Relaxed structures: WMo3Cu2Al10

In WMo3Cu2Al10, one Mo atom in 6 (next to 12 Al) was replaced by Mn, Nb or Ta. All runs used one cell of 32 atoms, in which the atoms and the lattice relaxed.

Mn substituting for Mo (next to 12 Al) in WMo3Cu2Al10 (Cmmm), 1 in 6, spin-polarized, relaxed in r2SCAN:
{"group": "P2/m", "cell": {"a": 7.524, "b": 7.513, "c": 8.996, "beta": 114.71}, "sites": [["Al", "2m", 0.121, 0, 0.2396], ["Al", "2m", 0.3809, 0, 0.7591], ["Al", "2n", 0.1203, 0.5, 0.2399], ["Al", "2n", 0.3799, 0.5, 0.7591], ["Al", "4o", 0.13, 0.2509, 0.7599], ["Al", "4o", 0.2444, 0.2448, 0.4991], ["Al", "4o", 0.3703, 0.25, 0.2404], ["Cu", "2m", 0.2503, 0, 0.9973], ["Cu", "2n", 0.25, 0.5, 0.9966], ["Mn", "1c", 0, 0, 0.5], ["Mo", "1f", 0, 0.5, 0.5], ["Mo", "1g", 0.5, 0, 0.5], ["Mo", "1h", 0.5, 0.5, 0.5], ["Mo", "2i", 0, 0.2493, 0], ["W", "2j", 0.5, 0.2493, 0]]}

Mn substituting for Mo (next to 12 Al) in WMo3Cu2Al10 (Cmmm), 1 in 6, spin-polarized, relaxed in PBEsol:
{"group": "P2/m", "cell": {"a": 7.492, "b": 7.486, "c": 8.982, "beta": 114.65}, "sites": [["Al", "2m", 0.1204, 0, 0.2396], ["Al", "2m", 0.38, 0, 0.7588], ["Al", "2n", 0.1198, 0.5, 0.2394], ["Al", "2n", 0.3797, 0.5, 0.7592], ["Al", "4o", 0.1298, 0.25, 0.7597], ["Al", "4o", 0.2436, 0.244, 0.4991], ["Al", "4o", 0.3701, 0.2501, 0.2402], ["Cu", "2m", 0.2506, 0, 0.9978], ["Cu", "2n", 0.2502, 0.5, 0.997], ["Mn", "1c", 0, 0, 0.5], ["Mo", "1f", 0, 0.5, 0.5], ["Mo", "1g", 0.5, 0, 0.5], ["Mo", "1h", 0.5, 0.5, 0.5], ["Mo", "2i", 0, 0.249, 0], ["W", "2j", 0.5, 0.249, 0]]}

Nb substituting for Mo (next to 12 Al) in WMo3Cu2Al10 (Cmmm), 1 in 6, relaxed in r2SCAN:
{"group": "P2/m", "cell": {"a": 7.522, "b": 7.517, "c": 9.084, "beta": 114.45}, "sites": [["Al", "2m", 0.1191, 0, 0.2378], ["Al", "2m", 0.3808, 0, 0.7611], ["Al", "2n", 0.1187, 0.5, 0.2375], ["Al", "2n", 0.3808, 0.5, 0.7614], ["Al", "4o", 0.1309, 0.2503, 0.7615], ["Al", "4o", 0.2512, 0.2516, 0.499], ["Al", "4o", 0.369, 0.25, 0.2378], ["Cu", "2m", 0.2524, 0, 0.0015], ["Cu", "2n", 0.251, 0.5, 0.9989], ["Mo", "1f", 0, 0.5, 0.5], ["Mo", "1g", 0.5, 0, 0.5], ["Mo", "1h", 0.5, 0.5, 0.5], ["Mo", "2i", 0, 0.251, 0], ["Nb", "1c", 0, 0, 0.5], ["W", "2j", 0.5, 0.251, 0]]}

Nb substituting for Mo (next to 12 Al) in WMo3Cu2Al10 (Cmmm), 1 in 6, relaxed in PBEsol:
{"group": "P2/m", "cell": {"a": 7.502, "b": 7.496, "c": 9.075, "beta": 114.41}, "sites": [["Al", "2m", 0.1188, 0, 0.2374], ["Al", "2m", 0.3808, 0, 0.7611], ["Al", "2n", 0.1185, 0.5, 0.2371], ["Al", "2n", 0.3808, 0.5, 0.7615], ["Al", "4o", 0.1308, 0.2503, 0.7617], ["Al", "4o", 0.2512, 0.2516, 0.4991], ["Al", "4o", 0.3687, 0.25, 0.2376], ["Cu", "2m", 0.2526, 0, 0.0019], ["Cu", "2n", 0.2511, 0.5, 0.9989], ["Mo", "1f", 0, 0.5, 0.5], ["Mo", "1g", 0.5, 0, 0.5], ["Mo", "1h", 0.5, 0.5, 0.5], ["Mo", "2i", 0, 0.251, 0], ["Nb", "1c", 0, 0, 0.5], ["W", "2j", 0.5, 0.2509, 0]]}

Ta substituting for Mo (next to 12 Al) in WMo3Cu2Al10 (Cmmm), 1 in 6, relaxed in r2SCAN:
{"group": "P2/m", "cell": {"a": 7.525, "b": 7.519, "c": 9.073, "beta": 114.5}, "sites": [["Al", "2m", 0.1193, 0, 0.2383], ["Al", "2m", 0.3805, 0, 0.7606], ["Al", "2n", 0.1186, 0.5, 0.2374], ["Al", "2n", 0.3807, 0.5, 0.7615], ["Al", "4o", 0.1306, 0.2503, 0.761], ["Al", "4o", 0.2515, 0.2519, 0.499], ["Al", "4o", 0.3689, 0.2498, 0.2377], ["Cu", "2m", 0.2519, 0, 0.0005], ["Cu", "2n", 0.2513, 0.5, 0.9994], ["Mo", "1f", 0, 0.5, 0.5], ["Mo", "1g", 0.5, 0, 0.5], ["Mo", "1h", 0.5, 0.5, 0.5], ["Mo", "2i", 0, 0.2509, 0], ["Ta", "1c", 0, 0, 0.5], ["W", "2j", 0.5, 0.2509, 0]]}

Ta substituting for Mo (next to 12 Al) in WMo3Cu2Al10 (Cmmm), 1 in 6, relaxed in PBEsol:
{"group": "P2/m", "cell": {"a": 7.506, "b": 7.5, "c": 9.065, "beta": 114.45}, "sites": [["Al", "2m", 0.119, 0, 0.2379], ["Al", "2m", 0.3806, 0, 0.7607], ["Al", "2n", 0.1184, 0.5, 0.237], ["Al", "2n", 0.3807, 0.5, 0.7615], ["Al", "4o", 0.1306, 0.2504, 0.7613], ["Al", "4o", 0.2516, 0.252, 0.4991], ["Al", "4o", 0.3687, 0.2499, 0.2375], ["Cu", "2m", 0.2521, 0, 0.0008], ["Cu", "2n", 0.2515, 0.5, 0.9995], ["Mo", "1f", 0, 0.5, 0.5], ["Mo", "1g", 0.5, 0, 0.5], ["Mo", "1h", 0.5, 0.5, 0.5], ["Mo", "2i", 0, 0.2509, 0], ["Ta", "1c", 0, 0, 0.5], ["W", "2j", 0.5, 0.2508, 0]]}
